Crystal record: Nb7Fe6 (R-3m)

This crystal was derived from Ta7Fe6 (R-3m) by replacing Ta by Nb.

VASP relaxed the cell in PBEsol, with PBE PAW potentials (Fe, Nb_sv), a 500 eV cutoff, Gaussian smearing of 0.1 eV. That geometry also served for r2SCAN (VASP). A copy was also relaxed with the machine-learned potential PET-OMat-S.

Computing times, on virtual CPUs of a shared server
Method | k-points | One run
PBEsol (VASP) | 7×7×7 | 3.8 min on 16 CPUs
r2SCAN (VASP) | 7×7×7 | 7.4 min on 16 CPUs
PET-OMat-S | n/a | under 1 s on 1 CPU
One run is the wall time to compute the 13-atom cell from scratch, at fixed geometry with those k-points, plus any analysis of its bands, orbitals and charges, which differs between methods.

The density of states is a broadened average over interpolated bands, and can be 20% or more from the value at the Fermi level itself. The spins were started parallel, and another order may lie lower.

The crystal is trigonal (R-3m). Its primitive cell in extended XYZ format, in Å:
13
Lattice="4.9093 0 0 -2.4546 -4.2516 0 0 2.8344 -8.7654" pbc="T T T"
Fe -1.198 -0.692 -6.72
Fe 0 1.384 -6.72
Fe 1.198 -0.692 -6.72
Fe 3.653 -0.725 -2.046
Fe 2.455 -2.801 -2.046
Fe 1.256 -0.725 -2.046
Nb 0 0 0
Nb 0 0 -4.393
Nb 2.455 -1.417 -4.372
Nb 0 -2.834 -0.4
Nb 2.455 1.417 -8.366
Nb 0 -2.834 -3.087
Nb 2.455 1.417 -5.678

Formation energy (eV/atom): PBEsol gives −0.138, PET-OMat-S gives −0.085
Spin moment per atom (μB): PBEsol gives 0.45, r2SCAN gives 0.74
Volume per atom (Å³): PBEsol gives 14.07, PET-OMat-S gives 14.80
Bulk modulus (GPa): PET-OMat-S gives 156
Density of states within 0.4 eV of E_F (states/eV per atom): PBEsol gives 1.17, r2SCAN gives 0.95

It has no band gap in PBEsol, and the states at the Fermi level are mainly Fe d and Nb d.

At 0 K, PET-OMat-S finds no imaginary vibration in a supercell of 52 atoms.